Relaxed structures: PbPo

Films of PbPo with (001) faces were cut to different thicknesses. Each has the bulk's composition, and bare surfaces. The in-plane lattice was held at the bulk's, and all atoms relaxed.

PbPo (Fm-3m), relaxed in HSE06:
{"group": "Fm-3m", "cell": {"a": 6.644}, "sites": [["Pb", "4a", 0, 0, 0], ["Po", "4b", 0, 0, 0.5]]}

The (001) surface of PbPo (Fm-3m), 6.6 Å film, relaxed in HSE06:
4
Lattice="4.6995 0 0 0 4.6995 0 0 0 16.287" pbc="T T F"
Po 0 0 6.379
Pb 2.35 2.35 6.834
Pb 0 0 9.453
Po 2.35 2.35 9.908

The (001) surface of PbPo (Fm-3m), 6.6 Å film, relaxed in PBEsol:
4
Lattice="4.6484 0 0 0 4.6484 0 0 0 16.287" pbc="T T F"
Po 0 0 6.363
Pb 2.324 2.324 6.852
Pb 0 0 9.435
Po 2.324 2.324 9.924

The (001) surface of PbPo (Fm-3m), 6.6 Å film, relaxed in r2SCAN:
4
Lattice="4.7141 0 0 0 4.7141 0 0 0 16.287" pbc="T T F"
Po 0 0 6.376
Pb 2.357 2.357 6.827
Pb 0 0 9.46
Po 2.357 2.357 9.911

The (001) surface of PbPo (Fm-3m), 9.9 Å film, relaxed in HSE06:
6
Lattice="4.6995 0 0 0 4.6995 0 0 0 19.5739" pbc="T T F"
Po 0 0 6.481
Pb 2.35 2.35 6.623
Pb 0 0 9.787
Po 2.35 2.35 9.787
Pb 2.35 2.35 12.951
Po 0 0 13.093

The (001) surface of PbPo (Fm-3m), 9.9 Å film, relaxed in PBEsol:
6
Lattice="4.6484 0 0 0 4.6484 0 0 0 19.5739" pbc="T T F"
Po 0 0 6.516
Pb 2.324 2.324 6.643
Pb 0 0 9.787
Po 2.324 2.324 9.787
Pb 2.324 2.324 12.931
Po 0 0 13.058

The (001) surface of PbPo (Fm-3m), 9.9 Å film, relaxed in r2SCAN:
6
Lattice="4.7141 0 0 0 4.7141 0 0 0 19.5739" pbc="T T F"
Po 0 0 6.472
Pb 2.357 2.357 6.614
Pb 0 0 9.787
Po 2.357 2.357 9.787
Pb 2.357 2.357 12.96
Po 0 0 13.102

The (001) surface of PbPo (Fm-3m), 13.1 Å film, relaxed in HSE06:
8
Lattice="4.6995 0 0 0 4.6995 0 0 0 22.8609" pbc="T T F"
Po 0 0 6.302
Pb 2.35 2.35 6.703
Pb 0 0 9.431
Po 2.35 2.35 9.806
Po 0 0 13.055
Pb 2.35 2.35 13.43
Pb 0 0 16.158
Po 2.35 2.35 16.559

The (001) surface of PbPo (Fm-3m), 13.1 Å film, relaxed in PBEsol:
8
Lattice="4.6484 0 0 0 4.6484 0 0 0 22.8609" pbc="T T F"
Po 0 0 6.356
Pb 2.324 2.324 6.781
Pb 0 0 9.492
Po 2.324 2.324 9.888
Po 0 0 12.973
Pb 2.324 2.324 13.369
Pb 0 0 16.08
Po 2.324 2.324 16.505

The (001) surface of PbPo (Fm-3m), 13.1 Å film, relaxed in r2SCAN:
8
Lattice="4.7141 0 0 0 4.7141 0 0 0 22.8609" pbc="T T F"
Po 0 0 6.291
Pb 2.357 2.357 6.688
Pb 0 0 9.434
Po 2.357 2.357 9.803
Po 0 0 13.058
Pb 2.357 2.357 13.427
Pb 0 0 16.173
Po 2.357 2.357 16.569

The (001) surface of PbPo (Fm-3m), 16.4 Å film, relaxed in HSE06:
10
Lattice="4.6995 0 0 0 4.6995 0 0 0 26.1478" pbc="T T F"
Po 0 0 6.388
Pb 2.35 2.35 6.634
Pb 0 0 9.597
Po 2.35 2.35 9.757
Po 0 0 13.074
Pb 2.35 2.35 13.074
Po 2.35 2.35 16.391
Pb 0 0 16.55
Pb 2.35 2.35 19.514
Po 0 0 19.76

The (001) surface of PbPo (Fm-3m), 16.4 Å film, relaxed in PBEsol:
10
Lattice="4.6484 0 0 0 4.6484 0 0 0 26.1478" pbc="T T F"
Po 0 0 6.456
Pb 2.324 2.324 6.696
Pb 0 0 9.656
Po 2.324 2.324 9.81
Po 0 0 13.074
Pb 2.324 2.324 13.074
Po 2.324 2.324 16.338
Pb 0 0 16.492
Pb 2.324 2.324 19.451
Po 0 0 19.692

The (001) surface of PbPo (Fm-3m), 16.4 Å film, relaxed in r2SCAN:
10
Lattice="4.7141 0 0 0 4.7141 0 0 0 26.1478" pbc="T T F"
Po 0 0 6.371
Pb 2.357 2.357 6.614
Pb 0 0 9.592
Po 2.357 2.357 9.748
Po 0 0 13.074
Pb 2.357 2.357 13.074
Po 2.357 2.357 16.4
Pb 0 0 16.555
Pb 2.357 2.357 19.534
Po 0 0 19.777
